TiSiSb (P4/nmm)

TiSiSb was modelled from NbSiSb (P4/nmm) by replacing Nb by Ti.

How was it computed?
The geometry is from r2SCAN (our DFT code, 500 eV cutoff) under symmetry constraints. Values from PBEsol (our DFT code) follow a separate relaxation.

Computing times, on virtual CPUs of a shared AMD EPYC server
Method | k-points | One run
r2SCAN (our DFT code) | 11×11×5 | 32 s on 1 CPU
PBEsol (our DFT code) | 11×11×5 | 24 s on 1 CPU
SCAN (VASP) | 11×11×5 | not given
mBEEF (VASP) | 11×11×5 | not given
HSE06 (our DFT code) | 9×9×4 | 1.9 min on 4 CPUs
PBEsol+DMFT (w2dynamics) | 12×12×6 | not given
One run is the wall time to compute the 6-atom cell from scratch, at fixed geometry with those k-points, plus any analysis of its bands, orbitals and charges, which differs between methods. DMFT's k-points and times are for primitive cells, which can have fewer atoms, and one run covers its bands and all the iterations of its loop.

The plasma energy is the unscreened one, from the bands' slopes on the Fermi surface, which was sampled on a fine grid of its own, and not on the k-mesh. It is not the plasmon's energy, which is shifted by transitions between bands. Among metals that have been measured, Drude fits to optical data mostly come within 10% of such values for simple and noble metals. They are up to about 40% lower for transition metals and their compounds, and lower still for strongly correlated ones. The mean over directions is a root mean square, and can be far from the value in any one direction: here the values in the basal plane and along c differ by a factor of up to 1.8. The resistivity is only the part that phonons cause in a perfect, ordered crystal, by the Boltzmann equation with harmonic phonons and no thermal expansion. In tests, half of 74 compounds measured 1.1 to 2 times r2SCAN's value, or 1.2 to 2.1 times PBEsol's, in part from their defects. A quarter measured more, carbides often several times as much, and a few about a third less than was computed. The mean over directions is the inverse of the mean conductivity, and is near a polycrystal's value.

What does the calculation predict?
Property | Method and value
Formation energy (eV/atom) | r2SCAN gives −0.483, PBEsol gives −0.566
Volume per atom (Å³) | r2SCAN gives 17.93, PBEsol gives 17.50
Resistivity from phonons at 300 K (mean over directions), in μΩ cm | r2SCAN gives 24.0, PBEsol gives 20.7
Drude plasma energy (mean over directions), in eV | r2SCAN gives 4.03, PBEsol gives 3.95

It has no band gap in r2SCAN, and the states at the Fermi level are mainly Ti d. It has none in HSE06 either. Dynamical mean-field theory (PBEsol+DMFT in w2dynamics; U = 3.7 eV and J = 0.57 eV on Ti d; a static U of 2 eV on Sb p) describes the paramagnet at 600 K. Such results depend on U and J, and some true Mott insulators stay metals. The paramagnet is a Fermi liquid. It has a mass enhancement of 1.1 and no large unscreened d moment.

What is known of its stability?
At 0 K, r2SCAN finds no imaginary vibration in a supercell of 192 atoms.

Where are the atoms?
The crystal is tetragonal (P4/nmm). Its primitive cell in JSON:
{"lattice_angstrom": [[3.6227, 0.0, 0.0], [0.0, 3.6227, 0.0], [0.0, 0.0, 8.1955]], "species": ["Si", "Si", "Ti", "Ti", "Sb", "Sb"], "fractional": [[0.0, 0.0, 0.0], [0.5, 0.5, 0.0], [0.5, 0.0, 0.2408], [0.0, 0.5, 0.7592], [0.5, 0.0, 0.6166], [0.0, 0.5, 0.3834]]}